Relaxed structures: TiVP4O14

One point defect at a time was put into TiVP4O14: V-on-P antisite (site 2 of 4); O interstitial. The perfect cell has 40 atoms. Its lattice was held, and the atoms relaxed.

A neutral V-on-P antisite (site 2 of 4) in TiVP4O14 (P1), 40-atom cell, spin-polarized, relaxed in PBE:
40
Lattice="5.6963 4.7247 0 -0.0405 0.038 8.1301 8.2164 -4.7248 0" pbc="T T T"
Ti 9.026 -0.98 0.021
O 8.225 -2.567 0.819
O 6.975 2.109 0.831
O 3.695 -1.442 1.138
O 10.665 -1.424 1.085
O 1.184 -0.019 1.371
O 8.232 0.016 1.487
P 8.639 -3.545 1.931
P 7.392 1.189 1.987
P 10.886 -1.822 2.547
P 3.899 -1.814 2.601
O 5.151 -2.705 2.747
O 3.937 2.018 2.676
O 7.461 -3.995 2.775
O 6.217 0.679 2.808
O 9.624 -2.75 2.953
O 8.306 2.029 3.025
O 10.897 -0.659 3.526
O 3.904 -0.628 3.55
V 4.798 1.034 4.041
V 11.754 1.033 4.07
O 6.851 -2.03 4.829
O 5.653 2.665 4.775
O 3.27 1.386 5.118
O 10.194 1.284 5.198
O 12.74 0.134 5.373
O 5.624 0.092 5.47
P 5.313 3.641 5.91
P 6.42 -1.124 5.983
P 9.949 1.793 6.62
O 9.744 -2.006 6.735
V 2.995 1.884 6.691
O 8.67 2.62 6.731
O 6.533 4.128 6.699
O 7.539 -0.623 6.9
O 5.488 -1.959 7.001
O 4.396 2.967 7.004
O 9.987 0.648 7.629
O 3.088 0.548 7.726
Ti 2.092 -1.018 8.118

A neutral O interstitial in TiVP4O14 (P1), 40-atom cell, spin-polarized, relaxed in PBE:
41
Lattice="5.6963 4.7247 0 -0.0405 0.038 8.1301 8.2164 -4.7248 0" pbc="T T T"
Ti 2.157 -1.014 0.028
O 8.388 -2.753 0.68
O 7.058 2.066 0.718
O 7.536 -0.42 1.02
O 3.697 -1.351 1.175
O 10.517 -1.213 1.174
O 1.259 -0.106 1.527
P 7.178 0.891 1.69
P 8.659 -3.602 1.935
P 3.966 -1.673 2.643
P 10.785 -1.73 2.585
O 6.001 0.802 2.635
O 8.501 0.99 2.627
O 5.205 -2.563 2.727
O 3.864 2.185 2.681
O 7.441 -3.985 2.757
O 9.549 -2.694 2.96
O 8.392 2.296 3.319
O 3.908 -0.441 3.539
O 10.797 -0.578 3.596
V 4.753 1.144 4.032
V 11.697 1.025 4.064
O 6.811 -2.134 4.732
O 5.611 2.659 4.835
O 10.176 1.347 5.21
O 3.246 1.397 5.195
O 5.682 0.052 5.413
O 12.622 0.06 5.509
P 6.457 -1.164 5.879
P 5.218 3.599 5.998
O 7.734 -0.772 6.602
P 3.046 1.842 6.645
P 9.961 1.849 6.643
O 10.026 -1.986 6.712
O 8.758 2.792 6.735
O 6.399 4.036 6.863
O 5.587 -1.99 6.979
O 4.326 2.738 7.045
O 2.996 0.704 7.653
O 9.847 0.713 7.659
Ti 8.994 -1.041 8.022
